Relaxed structures: In2GaAlN4

In In2GaAlN4, one N atom in 16 (site 4 of 4) was replaced by C or As. All runs used one cell of 32 atoms, in which the atoms and the lattice relaxed.

C substituting for N (site 4 of 4) in In2GaAlN4 (Pm), 1 in 16, spin-polarized, relaxed in PBE:
32
Lattice="-5.4965 0 5.8678 5.4891 0 5.8609 -5.4928 6.7131 0.0034" pbc="T T T"
N -4.731 5.017 0.789
In 0.036 0 1.916
N -2.184 3.329 1.862
In -2.728 0 3.977
In 2.714 0 3.964
In -2.754 3.368 3.961
N 0.537 3.357 4.048
N 0.507 0 4.073
N -4.956 3.356 4.052
Al -5.487 1.672 4.907
Al -0.002 1.684 4.92
Al -5.495 5.029 4.924
Al 0.005 5.041 4.904
N -1.909 1.7 5.026
N -7.402 5.014 5.03
N -1.902 5.039 5.023
N 0.796 1.682 6.648
N -4.734 1.696 6.653
N -4.697 5.031 6.651
Ga -2.758 1.704 6.812
Ga 2.75 1.663 6.797
Ga -8.251 5.009 6.816
Ga -2.743 5.05 6.801
C -2.187 0 7.726
N 3.323 0 7.729
N -2.188 3.384 7.726
In -0.004 0 7.769
In 0.002 3.343 7.777
In -5.49 3.37 7.78
In -2.758 3.345 9.826
N 0.565 0 9.925
N -1.905 1.674 10.888

As substituting for N (site 4 of 4) in In2GaAlN4 (Pm), 1 in 16, relaxed in PBE:
32
Lattice="-5.5094 0 5.9354 5.5498 0 5.973 -5.5296 6.8102 -0.0188" pbc="T T T"
N -4.825 5.048 0.771
In 0.081 0 1.946
N -2.197 3.349 1.873
In -2.767 3.476 3.96
In -2.659 0 4.081
N -4.982 3.399 4.079
N 0.547 3.411 4.098
N 0.441 0 4.173
In 2.65 0 4.331
Al -5.512 1.699 4.958
Al -0.011 1.737 5.004
N -1.923 1.801 5.028
N -7.452 5.009 5.01
Al -5.541 5.074 4.985
Al 0.017 5.111 4.977
N -1.89 5.088 5.127
N 0.868 1.731 6.723
N -4.805 1.763 6.725
Ga -8.374 4.854 6.732
N -4.662 5.079 6.704
Ga -2.845 1.956 6.751
Ga 2.847 1.698 6.936
Ga -2.683 5.113 6.917
N -2.176 3.461 7.827
As -2.154 0 7.871
In 0.368 0 7.939
N 3.372 0 7.878
In 0.013 3.358 7.899
In -5.517 3.453 7.88
In -2.747 3.334 9.914
N 0.678 0 10.134
N -1.87 1.722 11.082
